Relaxed structures: In2PSb

Films of In2PSb with (11-20) faces were cut to different thicknesses. Each has the bulk's composition, and bare surfaces. Indices refer to the conventional cell of the ordered crystal (R3m). On the cubic axes of the simpler crystal in which P and Sb aren't told apart, (11-20) is of the type {110}. The in-plane lattice was held at the bulk's, and all atoms relaxed.

The (11-20) surface of In2PSb (R3m), 4.4 Å film, relaxed in PBE (VASP):
8
Lattice="7.7424 0.0001 0 -2.5572 7.2701 0 0 0 15.2244" pbc="T T F"
Sb 1.116 4.679 6.01
P 6.251 1.047 6.463
In -1.146 3.456 7.272
In 1.575 7.176 7.317
In 2.853 3.54 7.908
In -2.425 7.092 7.952
P 4.972 4.683 8.762
Sb 2.395 1.043 9.214

The (11-20) surface of In2PSb (R3m), 8.9 Å film, relaxed in PBE (VASP):
16
Lattice="7.7424 0.0001 0 -2.5572 7.2701 0 0 0 19.6731" pbc="T T F"
Sb 1.308 4.494 5.946
P 6.456 0.938 6.518
In 1.631 7.12 6.974
In -1.093 3.441 7.128
In 2.601 3.801 8.424
In 7.486 0.021 8.701
P 5.047 4.635 8.768
Sb 2.454 0.996 8.869
Sb 1.175 4.631 10.804
P 6.326 1 10.906
In 6.208 3.656 10.972
In 3.88 0.166 11.249
In -2.372 7.076 12.545
In 2.91 3.485 12.699
P 5.177 4.573 13.155
Sb 2.587 0.859 13.727
